Computed properties of B3Al3N4P2 (Cm)

This crystal was built from Ga3Al3N4P2 (Cm; itself made from AlN by substitution) by replacing Ga by B.

PBEsol: plane-wave DFT (VASP), gave the structure
PET-OMat-S: machine-learned potential, relaxed for itself

Computing times, on virtual CPUs of a shared server
Method | k-points | One run
PBEsol (VASP) | 10×10×4 | 3.6 min on 2 CPUs
PET-OMat-S | n/a | under 1 s on 1 CPU
One run is the wall time to compute the 12-atom cell from scratch, at fixed geometry with those k-points, plus any analysis of its bands, orbitals and charges, which differs between methods.

A machine-learned potential finds that this structure, once disturbed, distorts and gains at least 41 meV per atom. The formation energy's elemental references include orthorhombic P. In PBEsol, the conduction edge lies off the points of symmetry and was only roughly located, which at times puts the electron mass 10% or more off. In PBEsol, the valence edge lies off the points of symmetry and was only roughly located, which at times puts the hole mass 10% or more off.

Property | PBEsol | PET-OMat-S
Band gap (eV) | 1.08 | n/a
Formation energy (eV/atom) | −0.710 | −0.666
Volume per atom (Å³) | 10.68 | 10.92
Harmonic-mean electron mass (m_e) | 0.726 | n/a
Harmonic-mean hole mass (m_e) | 0.97 | n/a

In PBEsol the gap is indirect.

At 0 K, PET-OMat-S finds it unstable, with imaginary vibration at the zone centre (down to 322i cm⁻¹).

The crystal is monoclinic (Cm). Its primitive cell in extended XYZ format, in Å:
12
Lattice="0.8269 -3.0174 0 5.323 3.0808 0.1899 -1.8355 -0.503 6.8276" pbc="T T T"
N 2.715 0.744 6.573
N 0.591 -1.46 6.751
N -0.054 -0.015 1.638
N 3.556 0.975 2.423
Al 2.935 0.804 0.54
Al 3.339 -0.707 5.668
Al 0.679 -1.436 0.755
P 1.974 -1.081 3.845
P -0.852 -0.234 4.449
B 4.949 -0.266 2.637
B 0.468 -1.494 5.138
B 2.394 0.656 3.235